ScPt2Sn (I4/mmm)

ScPt2Sn was modelled from ScIr2Sn (I4/mmm) by replacing Ir by Pt.

Method
Structure relaxed by r2SCAN in our DFT code. Relaxed separately: PBEsol (our DFT code).

Computing times, on virtual CPUs of a shared AMD EPYC server
Method | k-points | One run
r2SCAN (our DFT code) | 12×12×12 | 37 s on 1 CPU
PBEsol (our DFT code) | 12×12×12 | 17 s on 1 CPU
TM (VASP) | 12×12×12 | not given
r2SCAN+SOC (our DFT code) | 12×12×12 | 79 s on 4 CPUs
HSE06 (our DFT code) | 10×10×10 | 28 s on 8 CPUs
One run is the wall time to compute the 4-atom cell from scratch, at fixed geometry with those k-points, plus any analysis of its bands, orbitals and charges, which differs between methods.

A machine-learned potential finds that this structure, once disturbed, distorts and gains at least 20 meV per atom. The plasma energy is the unscreened one, from the bands' slopes on the Fermi surface, which was sampled on a fine grid of its own, and not on the k-mesh. It is not the plasmon's energy, which is shifted by transitions between bands. Among metals that have been measured, Drude fits to optical data mostly come within 10% of such values for simple and noble metals. They are up to about 40% lower for transition metals and their compounds, and lower still for strongly correlated ones. The mean over directions is a root mean square. Spin-orbit coupling can matter with Pt: in tests on metals with 5d elements, it lowered the plasma energy by 5% typically and 17% at most. The product ρλ of resistivity and mean free path follows from the Fermi surface alone, which was sampled on a fine grid of its own, and not on the k-mesh. It assumes one mean free path λ for all electrons, and gives neither ρ nor λ by itself. The smaller it is, the less resistivity a thin film's or wire's surfaces add. As a guide to real films it is rough: among metals that have been measured, fits to resistivity against thickness match it for some, and are larger for most, at times tenfold. The mean over directions is a harmonic one. Spin-orbit coupling can matter with Pt: in tests on W and Pt, it raised ρλ by 10 to 25%.

Structure
data_ScPt2Sn
_symmetry_space_group_name_H-M 'I4/mmm'
_symmetry_Int_Tables_number 139
_cell_length_a 4.585
_cell_length_b 4.585
_cell_length_c 6.741
_cell_angle_alpha 90
_cell_angle_beta 90
_cell_angle_gamma 90
loop_
_atom_site_label
_atom_site_fract_x
_atom_site_fract_y
_atom_site_fract_z
Sc1 0 0 0
Sn1 0 0 0.5
Pt1 0 0.5 0.25

Stability
At 0 K, PBEsol finds almost no stiffness against one strain, though local-orbital rev-vdW-DF2 in the program CP2K finds no imaginary vibration at the zone centre.

Properties
Method | Formation energy (eV/atom) | Volume per atom (Å³) | Drude plasma energy (mean over directions), in eV | Resistivity times mean free path, ρλ (mean over directions), in 10⁻¹⁶ Ω m²
r2SCAN | −0.941 | 17.71 | 5.82 | 10.4
PBEsol | −0.906 | 17.40 | 5.57 | 10.7

It has no band gap in r2SCAN, and the states at the Fermi level are mainly Pt d and Sc d. It has none in HSE06 either.